MgRh3B (Pm-3m)

MgRh3B was built from MgNi3B (Pm-3m) by replacing Ni by Rh.

Method
The geometry is from r2SCAN (our DFT code, 500 eV cutoff) under symmetry constraints. Values from PBEsol (our DFT code) follow a separate relaxation.

Computing times, on virtual CPUs of a shared AMD EPYC server
Method | k-points | One run
r2SCAN (our DFT code) | 10×10×10 | 28 s on 1 CPU
PBEsol (our DFT code) | 10×10×10 | 19 s on 1 CPU
LAK (VASP) | 10×10×10 | not given
HSE06 (our DFT code) | 8×8×8 | 32 s on 4 CPUs
RPA@r2SCAN (VASP) | n/a | not given
PBEsol+DMFT (w2dynamics) | 16×16×16 | not given
One run is the wall time to compute the 5-atom cell from scratch, at fixed geometry with those k-points, plus any analysis of its bands, orbitals and charges, which differs between methods. The RPA's time for a cell covers about twenty starts of its program, on the primitive cell and several k-meshes, which count as one run. DMFT's k-points and times are for primitive cells, which can have fewer atoms, and one run covers its bands and all the iterations of its loop.

The plasma energy is the unscreened one, from the bands' slopes on the Fermi surface, which was sampled on a fine grid of its own, and not on the k-mesh. It is not the plasmon's energy, which is shifted by transitions between bands. Among metals that have been measured, Drude fits to optical data mostly come within 10% of such values for simple and noble metals. They are up to about 40% lower for transition metals and their compounds, and lower still for strongly correlated ones. The resistivity is only the part that phonons cause in a perfect, ordered crystal, by the Boltzmann equation with harmonic phonons and no thermal expansion. In tests, half of 74 compounds measured 1.1 to 2 times r2SCAN's value, or 1.2 to 2.1 times PBEsol's, in part from their defects. A quarter measured more, carbides often several times as much, and a few about a third less than was computed.

Structure
Cubic, Pm-3m (No. 221), with a = 4.071 Å
B 1b (1/2, 1/2, 1/2)
Mg 1a (0, 0, 0)
Rh 3c (0, 1/2, 1/2)

Stability
At 0 K, r2SCAN finds no imaginary vibration in a supercell of 320 atoms. The RPA's numerical error is about 5 meV per atom in a crystal with a clear gap and 15 in one without, or at times three times that, so it doesn't resolve smaller differences. In RPA@r2SCAN (VASP), at the r2SCAN geometry, this crystal's formation energy from the elements is −0.367 eV/atom.

Properties
Property | Method and value
Formation energy (eV/atom) | r2SCAN gives −0.415, PBEsol gives −0.376
Volume per atom (Å³) | r2SCAN gives 13.49, PBEsol gives 13.33
Resistivity from phonons at 300 K (mean over directions), in μΩ cm | r2SCAN gives 21.0, PBEsol gives 21.8
Drude plasma energy (mean over directions), in eV | r2SCAN gives 4.57, PBEsol gives 4.50

It has no band gap in r2SCAN, and the states at the Fermi level are mainly Rh d. It has none in HSE06 either. Dynamical mean-field theory (PBEsol+DMFT in w2dynamics; U = 4.5 eV and J = 0.67 eV on Rh d) describes the paramagnet at 600 K. Such results depend on U and J. The paramagnet is a Fermi liquid. It has a mass enhancement of 1.2 and no large unscreened d moment.